Pb5S4Te (P3m1)

Pb5S4Te was modelled from Hg5S4Te (P3m1) by replacing Hg by Pb.

Method
The geometry is from r2SCAN (our DFT code, 500 eV cutoff) under symmetry constraints. Single-point runs followed with G0W0@r2SCAN (VASP).

Computing times, on virtual CPUs of a shared AMD EPYC server
Method | k-points | One run
r2SCAN (our DFT code) | 6×6×1 | 54 s on 2 CPUs
TM (VASP) | 6×6×1 | not given
CAM-B3LYP (VASP) | 3×3×1 | not given
HSE06 (VASP) | 3×3×1 | not given
G0W0@r2SCAN (VASP) | 3×3×1 | not given
One run is the wall time to compute the 20-atom cell from scratch, at fixed geometry with those k-points, plus any analysis of its bands, orbitals and charges, which differs between methods.

The cell's proportions changed by 30% as it relaxed. A machine-learned potential finds that this structure, once disturbed, distorts and gains at least 76 meV per atom. The G0W0@r2SCAN gap is rough, as its basis and k-mesh aren't fully converged. Spin-orbit coupling is left out of the properties listed below, though the crystal holds Pb and Te. The formation energy's elemental references include the S8 molecule.

Properties
Property | r2SCAN | G0W0@r2SCAN
Band gap (eV) | 1.03 | 1.26
Formation energy (eV/atom) | −0.500 | n/a
Volume per atom (Å³) | 35.49 | n/a
Harmonic-mean electron mass (m_e) | 0.770 | n/a

In r2SCAN the valence edge is mainly Te p and S p; the conduction edge is mainly Pb p. CAM-B3LYP typically makes a semiconductor's gap 2.5 eV too wide. The hybrid CAM-B3LYP in the program VASP disagrees on the band gap, giving 3.77 eV. PBEsol in our DFT code disagrees on the band gap, giving 0.68 eV. mBJ in the program VASP has no result, as it failed a test of convergence.

Stability
The polar vibrations of monochalcogenides of Ge, Sn or Pb are sensitive to the pseudopotential, the basis and, with a narrow gap or none, the k-mesh. Under one functional, two programs can differ on them by tens of cm⁻¹, and even on whether the cell is stable, so a difference between methods needn't come from the functional. At 0 K, r2SCAN finds no imaginary vibration at the zone centre, though PBEsol in our DFT code finds almost no stiffness against one strain.

Structure
The crystal is trigonal (P3m1). Its primitive cell in fractional coordinates:
a, b, c = 5.034, 5.034, 32.347 Å; α, β, γ = 90°, 90°, 120°
S 0 0 0.0842
S 0 0 0.2727
S 0 0 0.4607
S 0.3333 0.6667 0.1791
S 0.3333 0.6667 0.3657
S 0.3333 0.6667 0.5523
S 0.3333 0.6667 0.7743
S 0.3333 0.6667 0.9946
Te 0 0 0.6558
Te 0 0 0.8733
Pb 0 0 0
Pb 0 0 0.1871
Pb 0 0 0.3743
Pb 0 0 0.5589
Pb 0 0 0.778
Pb 0.3333 0.6667 0.0924
Pb 0.3333 0.6667 0.28
Pb 0.3333 0.6667 0.4677
Pb 0.3333 0.6667 0.6871
Pb 0.3333 0.6667 0.906